Relaxed structures: CaCu2SiS4

In CaCu2SiS4, every S atom was replaced by O, Se or Te. Each began in the structure of CaCu2SiS4, and the atoms and the lattice relaxed within its symmetry.

CaCu2SiS4 (I-42m), relaxed in r2SCAN+D4 (our DFT code):
{"group": "I-42m", "cell": {"a": 5.88, "c": 8.919}, "sites": [["Ca", "2a", 0, 0, 0], ["Cu", "4d", 0, 0.5, 0.25], ["S", "8i", 0.2065, 0.2065, 0.3604], ["Si", "2b", 0, 0, 0.5]]}

CaCu2SiS4 (I-42m), relaxed in HSEsol (our DFT code):
{"group": "I-42m", "cell": {"a": 5.861, "c": 8.974}, "sites": [["Ca", "2a", 0, 0, 0], ["Cu", "4d", 0, 0.5, 0.25], ["S", "8i", 0.2063, 0.2063, 0.3615], ["Si", "2b", 0, 0, 0.5]]}

CaCu2SiO4 (I-42m), relaxed in HSEsol (our DFT code):
{"group": "I-42m", "cell": {"a": 4.921, "c": 7.641}, "sites": [["Ca", "2a", 0, 0, 0], ["Cu", "4d", 0, 0.5, 0.25], ["O", "8i", 0.1949, 0.1949, 0.3812], ["Si", "2b", 0, 0, 0.5]]}

CaCu2SiO4 (I-42m), relaxed in HSE06 (our DFT code) (doubtful: it relaxed to a cell whose proportions differ from the given one's by over 8%):
{"group": "I-42m", "cell": {"a": 4.918, "c": 7.989}, "sites": [["Ca", "2a", 0, 0, 0], ["Cu", "4d", 0, 0.5, 0.25], ["O", "8i", 0.1953, 0.1953, 0.3853], ["Si", "2b", 0, 0, 0.5]]}

CaCu2SiSe4 (I-42m), relaxed in r2SCAN (our DFT code):
{"group": "I-42m", "cell": {"a": 6.155, "c": 9.75}, "sites": [["Ca", "2a", 0, 0, 0], ["Cu", "4d", 0, 0.5, 0.25], ["Se", "8i", 0.2103, 0.2103, 0.3605], ["Si", "2b", 0, 0, 0.5]]}

CaCu2SiSe4 (I-42m), relaxed in r2SCAN+D4 (our DFT code):
{"group": "I-42m", "cell": {"a": 6.164, "c": 9.56}, "sites": [["Ca", "2a", 0, 0, 0], ["Cu", "4d", 0, 0.5, 0.25], ["Se", "8i", 0.2103, 0.2103, 0.3595], ["Si", "2b", 0, 0, 0.5]]}

CaCu2SiSe4 (I-42m), relaxed in HSEsol (our DFT code):
{"group": "I-42m", "cell": {"a": 6.139, "c": 9.597}, "sites": [["Ca", "2a", 0, 0, 0], ["Cu", "4d", 0, 0.5, 0.25], ["Se", "8i", 0.2097, 0.2097, 0.3603], ["Si", "2b", 0, 0, 0.5]]}

CaCu2SiTe4 (I-42m), unstable to distortion according to a learned potential, relaxed in PBEsol (our DFT code):
{"group": "I-42m", "cell": {"a": 6.473, "c": 10.954}, "sites": [["Ca", "2a", 0, 0, 0], ["Cu", "4d", 0, 0.5, 0.25], ["Si", "2b", 0, 0, 0.5], ["Te", "8i", 0.2163, 0.2163, 0.3568]]}

CaCu2SiTe4 (I-42m), unstable to distortion according to a learned potential, relaxed in r2SCAN+D4 (our DFT code):
{"group": "I-42m", "cell": {"a": 6.521, "c": 10.951}, "sites": [["Ca", "2a", 0, 0, 0], ["Cu", "4d", 0, 0.5, 0.25], ["Si", "2b", 0, 0, 0.5], ["Te", "8i", 0.2156, 0.2156, 0.3585]]}

CaCu2SiTe4 (I-42m), unstable to distortion according to a learned potential, relaxed in HSEsol (our DFT code):
{"group": "I-42m", "cell": {"a": 6.511, "c": 10.86}, "sites": [["Ca", "2a", 0, 0, 0], ["Cu", "4d", 0, 0.5, 0.25], ["Si", "2b", 0, 0, 0.5], ["Te", "8i", 0.2142, 0.2142, 0.3587]]}

CaCu2SiTe4 (I-42m), unstable to distortion according to a learned potential, relaxed in HSE06 (our DFT code):
{"group": "I-42m", "cell": {"a": 6.564, "c": 11.08}, "sites": [["Ca", "2a", 0, 0, 0], ["Cu", "4d", 0, 0.5, 0.25], ["Si", "2b", 0, 0, 0.5], ["Te", "8i", 0.2138, 0.2138, 0.3603]]}

CaCu2SiTe4 (I-42m), unstable to distortion according to a learned potential, relaxed in LDA (CP2K):
{"group": "I-42m", "cell": {"a": 6.4, "c": 11.079}, "sites": [["Ca", "2a", 0, 0, 0], ["Cu", "4d", 0, 0.5, 0.25], ["Si", "2b", 0, 0, 0.5], ["Te", "8i", 0.2176, 0.2176, 0.3582]]}

CaCu2SiSe4 (I-42m), held on the lattice of CaCu2SiS4, relaxed in r2SCAN (our DFT code):
{"group": "I-42m", "cell": {"a": 5.876, "c": 9.075}, "sites": [["Ca", "2a", 0, 0, 0], ["Cu", "4d", 0, 0.5, 0.25], ["Se", "8i", 0.2139, 0.2139, 0.3581], ["Si", "2b", 0, 0, 0.5]]}

CaCu2SiSe4 (I-42m), held on the lattice of CaCu2SiS4, relaxed in PBEsol (our DFT code):
{"group": "I-42m", "cell": {"a": 5.809, "c": 9.077}, "sites": [["Ca", "2a", 0, 0, 0], ["Cu", "4d", 0, 0.5, 0.25], ["Se", "8i", 0.2154, 0.2154, 0.3573], ["Si", "2b", 0, 0, 0.5]]}

CaCu2SiSe4 (I-42m), held on the lattice of CaCu2SiS4, relaxed in r2SCAN+D4 (our DFT code):
{"group": "I-42m", "cell": {"a": 5.881, "c": 8.914}, "sites": [["Ca", "2a", 0, 0, 0], ["Cu", "4d", 0, 0.5, 0.25], ["Se", "8i", 0.214, 0.214, 0.3573], ["Si", "2b", 0, 0, 0.5]]}

CaCu2SiSe4 (I-42m), held on the lattice of CaCu2SiS4, relaxed in HSEsol (our DFT code):
{"group": "I-42m", "cell": {"a": 5.861, "c": 8.976}, "sites": [["Ca", "2a", 0, 0, 0], ["Cu", "4d", 0, 0.5, 0.25], ["Se", "8i", 0.2137, 0.2137, 0.3579], ["Si", "2b", 0, 0, 0.5]]}

CaCu2SiSe4 (I-42m), held on the lattice of CaCu2SiS4, relaxed in HSE06 (our DFT code):
{"group": "I-42m", "cell": {"a": 5.89, "c": 9.222}, "sites": [["Ca", "2a", 0, 0, 0], ["Cu", "4d", 0, 0.5, 0.25], ["Se", "8i", 0.2132, 0.2132, 0.3595], ["Si", "2b", 0, 0, 0.5]]}
